Relaxed structures: AgGaNBr

Films of AgGaNBr with (11-20) faces were cut to different thicknesses. Each has the bulk's composition, and bare surfaces. Indices refer to the conventional cell of the ordered crystal (R3m). The in-plane lattice was held at the bulk's, and all atoms relaxed.

The (11-20) surface of AgGaNBr (R3m), 6.6 Å film, relaxed in PBEsol:
16
Lattice="7.3264 -0.0013 0 -1.5081 5.5583 0 0 0 17.9867" pbc="T T F"
Br 0.507 4.73 5.578
N 3.98 2.127 6.585
Ag 5.888 3.075 6.555
Ga 3.743 0.327 6.838
Br 0.744 1.815 7.834
Ga 3.211 2.917 8.093
N 2.963 4.815 8.199
Ag 5.145 5.2 8.57
Ag 5.899 2.42 9.417
N 3.717 2.036 9.788
Ga 3.965 0.138 9.894
Br -0.01 4.594 10.152
Ga 2.988 3.106 11.149
Ag 6.642 0.296 11.432
N 3.226 4.907 11.402
Br 1.261 1.951 12.409
